Cs2PtP2 (Cmcm)

The starting structure is a calculated one, made by putting other elements into a structure from the Materials Project or the Crystallography Open Database and relaxing it with the learned potential PET-OMat.

The geometry is from r2SCAN (our DFT code, 500 eV cutoff) under symmetry constraints. Single-point runs followed with the hybrid HSE06 (our DFT code). Values from PBEsol (VASP) and the machine-learned potential PET-OMAD-S follow a separate relaxation.

Computing times, on virtual CPUs of a shared AMD EPYC server
Method | k-points | One run
r2SCAN (our DFT code) | 4×4×4 | 55 s on 1 CPU
r2SCAN (VASP) | 4×4×4 | not given
PBEsol (VASP) | 4×4×4 | not given
SCAN (VASP) | 4×4×4 | not given
SCAN+rVV10 (VASP) | 4×4×4 | not given
revM06 (VASP) | 3×3×2 | not given
HSE06 (our DFT code) | 4×4×4 | 48 s on 4 CPUs
PET-OMAD-S | n/a | under 1 s on 1 CPU
One run is the wall time to compute the 10-atom cell from scratch, at fixed geometry with those k-points, plus any analysis of its bands, orbitals and charges, which differs between methods.

Spin-orbit coupling is left out of the properties listed below, though the crystal holds Pt. The formation energy's elemental references include orthorhombic P.

Orthorhombic, Cmcm (No. 63), with a = 6.862 Å, b = 14.845 Å, c = 6.348 Å
P 8g (0.159, 0.0970, 1/4)
Cs 4c (0, 0.2115, 3/4), 4c (0, 0.4180, 1/4)
Pt 4a (0, 0, 0)

Band gap (eV): r2SCAN gives 1.09, HSE06 gives 1.66, PBEsol gives 0.63
Formation energy (eV/atom): r2SCAN gives −0.689, PBEsol gives −0.563, PET-OMAD-S gives −0.582
Volume per atom (Å³): r2SCAN gives 32.34, PBEsol gives 30.89, PET-OMAD-S gives 30.81
Bulk modulus (GPa): PET-OMAD-S gives 19
Harmonic-mean electron mass (m_e): r2SCAN gives 0.668, HSE06 gives 0.639, PBEsol gives 0.614
Shear modulus (GPa): PET-OMAD-S gives 10

In r2SCAN the gap is indirect; the valence edge is mainly Pt d; the conduction edge is mainly P p and Cs d. revM06 typically makes a semiconductor's gap 1.3 eV too wide. The hybrid revM06 in the program VASP disagrees on the band gap, giving 2.91 eV.

At 0 K, LDA in our DFT code finds no imaginary vibration at the zone centre.